Relaxed structures: Co5Ni

Biaxial strain was applied to Co5Ni in the (001) plane. Positive strain is tensile. Indices refer to the conventional cell of the ordered crystal (P2/m). On the cubic axes of the simpler crystal in which Co and Ni aren't told apart, (001) is of the type {111}. The atoms and the rest of the lattice relaxed, so that the only stress is the imposed one.

Co5Ni (P2/m), -1.5% biaxial strain in the (001) plane, spin-polarized, relaxed in PBEsol (VASP):
{"group": "P2/m", "cell": {"a": 4.188, "b": 2.405, "c": 6.044, "beta": 90.28}, "sites": [["Co", "1e", 0.5, 0.5, 0], ["Co", "2m", 0.3325, 0, 0.3342], ["Co", "2n", 0.1687, 0.5, 0.665], ["Ni", "1a", 0, 0, 0]]}

Co5Ni (P2/m), -0.75% biaxial strain in the (001) plane, spin-polarized, relaxed in PBEsol (VASP):
{"group": "P2/m", "cell": {"a": 4.22, "b": 2.424, "c": 6.019, "beta": 90.27}, "sites": [["Co", "1e", 0.5, 0.5, 0], ["Co", "2m", 0.3326, 0, 0.3343], ["Co", "2n", 0.1687, 0.5, 0.6649], ["Ni", "1a", 0, 0, 0]]}

Co5Ni (P2/m), +0.75% biaxial strain in the (001) plane, spin-polarized, relaxed in PBEsol (VASP):
{"group": "P2/m", "cell": {"a": 4.284, "b": 2.46, "c": 5.971, "beta": 90.24}, "sites": [["Co", "1e", 0.5, 0.5, 0], ["Co", "2m", 0.3327, 0, 0.3344], ["Co", "2n", 0.1686, 0.5, 0.6647], ["Ni", "1a", 0, 0, 0]]}

Co5Ni (P2/m), +1.5% biaxial strain in the (001) plane, spin-polarized, relaxed in PBEsol (VASP):
{"group": "P2/m", "cell": {"a": 4.316, "b": 2.478, "c": 5.946, "beta": 90.23}, "sites": [["Co", "1e", 0.5, 0.5, 0], ["Co", "2m", 0.3327, 0, 0.3344], ["Co", "2n", 0.1685, 0.5, 0.6646], ["Ni", "1a", 0, 0, 0]]}

Co5Ni (P2/m), +1.5% biaxial strain in the (001) plane, other dimensions held, spin-polarized, relaxed in PBEsol (VASP):
{"group": "P2/m", "cell": {"a": 4.316, "b": 2.478, "c": 5.995, "beta": 90.26}, "sites": [["Co", "1e", 0.5, 0.5, 0], ["Co", "2m", 0.3327, 0, 0.3344], ["Co", "2n", 0.1687, 0.5, 0.6646], ["Ni", "1a", 0, 0, 0]]}
